Crystal record: Pb2HgZnS4 (R3m)

This crystal was modelled from Cd2HgZnS4 (R3m; itself made from CdS by substitution) by replacing Cd by Pb.

Structure relaxed by HSE06 in the program VASP. Relaxed separately: r2SCAN (VASP) and the machine-learned potential MACE-MPA-0.

Computing times, on virtual CPUs of a shared AMD EPYC server
Method | k-points | One run
HSE06 (VASP) | 4×4×4 | 21 min on 16 CPUs
r2SCAN (VASP) | 7×7×7 | 5.1 min on 16 CPUs
MACE-MPA-0 | n/a | under 1 s on 1 CPU
One run is the wall time to compute the 8-atom cell from scratch, at fixed geometry with those k-points, plus any analysis of its bands, orbitals and charges, which differs between methods. Semilocal runs correct the energies, forces and stresses of HSE06 (VASP) for a coarse k-mesh, and a single run's time leaves them out.

A machine-learned potential finds that this structure, once disturbed, distorts and gains at least 62 meV per atom. Spin-orbit coupling is left out of the properties listed below, though the crystal holds Hg and Pb. The formation energy's elemental references include the S8 molecule. The HSE06 k-mesh is coarse, which can put its gap about 0.05 eV off.

The crystal is trigonal (R3m). Its primitive cell in JSON:
{"lattice_angstrom": [[4.087, 0.0, 0.0], [-2.0435, -3.5395, 0.0], [0.0, 2.3597, -15.7402]], "species": ["S", "S", "S", "S", "Zn", "Pb", "Pb", "Hg"], "fractional": [[0.7989, 0.5978, 0.3967], [0.0585, 0.1169, 0.1754], [0.328, 0.6561, 0.9841], [0.5625, 0.125, 0.6875], [0.0066, 0.0132, 0.0198], [0.2591, 0.5182, 0.7773], [0.495, 0.99, 0.4851], [0.7414, 0.4827, 0.2241]]}

Property | Method and value
Band gap (eV) | HSE06 gives 1.51, r2SCAN gives 1.04
Formation energy (eV/atom) | HSE06 gives −0.417, r2SCAN gives −0.470, MACE-MPA-0 gives −0.372
Volume per atom (Å³) | HSE06 gives 28.46, r2SCAN gives 28.18, MACE-MPA-0 gives 29.05

In HSE06 the gap is indirect.

At 0 K, MACE-MPA-0 finds a vibration that is very soft or unstable.